Crystal record: AlPSSe3 (P1)

The starting structure is a calculated one from the Open Quantum Materials Database.

The geometry is from HSE06 (our DFT code, 420 eV cutoff). Single-point runs followed with RPA@r2SCAN (VASP). Values from r2SCAN (our DFT code) and the hybrid HISS+SOC (our DFT code) follow a separate relaxation.

Computing times, on virtual CPUs of a shared AMD EPYC server
Method | k-points | One run
HSE06 (our DFT code) | 5×5×6 | 2.8 min on 2 CPUs
HSE06 (VASP) | 3×3×3 | not given
r2SCAN (our DFT code) | 5×5×6 | 2.1 min on 1 CPU
SCAN (VASP) | 5×5×6 | not given
TASK (VASP) | 5×5×6 | not given
HISS+SOC (our DFT code) | 3×3×3 | 2.3 min on 4 CPUs
RPA@r2SCAN (VASP) | n/a | not given
One run is the wall time to compute the 6-atom cell from scratch, at fixed geometry with those k-points, plus any analysis of its bands, orbitals and charges, which differs between methods. Semilocal runs correct the energies, forces and stresses of HSE06 (VASP) and HISS+SOC (our DFT code) for a coarse k-mesh, and a single run's time leaves them out. The RPA's time for a cell covers about twenty starts of its program, on the primitive cell and several k-meshes, which count as one run.

The formation energy's elemental references include orthorhombic P and the S8 molecule. The RPA's numerical error is about 5 meV per atom in a crystal with a clear gap and 15 in one without, or at times three times that, so it doesn't resolve smaller differences. HISS is a doubly range-separated hybrid on PBE, with exact exchange only at middle range.

The crystal is triclinic, P1 (No. 1), with a = 5.836 Å, b = 5.939 Å, c = 6.090 Å, α = 118.9°, β = 117.5°, γ = 90.2°. Its sites are Al (0.999, 0.000, 0.999); P (0.242, 0.752, 0.507); S (0.145, 0.667, 0.749); Se (0.891, 0.848, 0.251), (0.594, 0.104, 0.759), (0.351, 0.404, 0.253). Al has 1 S at 2.28 and 3 Se at 2.41 Å; P has 1 S at 2.06 and 3 Se at 2.21 Å.

Property | Method and value
Band gap (eV) | HSE06 gives 2.57, r2SCAN gives 1.86, HISS+SOC gives 2.99
Formation energy (eV/atom) | HSE06 gives −0.515, r2SCAN gives −0.535, RPA@r2SCAN gives −0.565
Volume per atom (Å³) | HSE06 gives 26.13, r2SCAN gives 25.83, HISS+SOC gives 25.55
Harmonic-mean electron mass (m_e) | r2SCAN gives 0.707, HISS+SOC gives 0.656

In HSE06 the gap is indirect. The cohesive energies that follow leave out zero-point motion and spin-orbit coupling. Auxiliary-field quantum Monte Carlo (AFQMC, in our DFT code with VASP) gives a cohesive energy of 3.52 ± 0.05 eV/atom at the HSE06 geometry, while PBEsol gives 3.75, r2SCAN gives 3.45, Hartree-Fock gives 1.79 and the RPA on Hartree-Fock's orbitals gives 3.11.

At 0 K, the machine-learned potential MACE-MPA-0+D3(BJ) finds no imaginary vibration in a supercell of 48 atoms.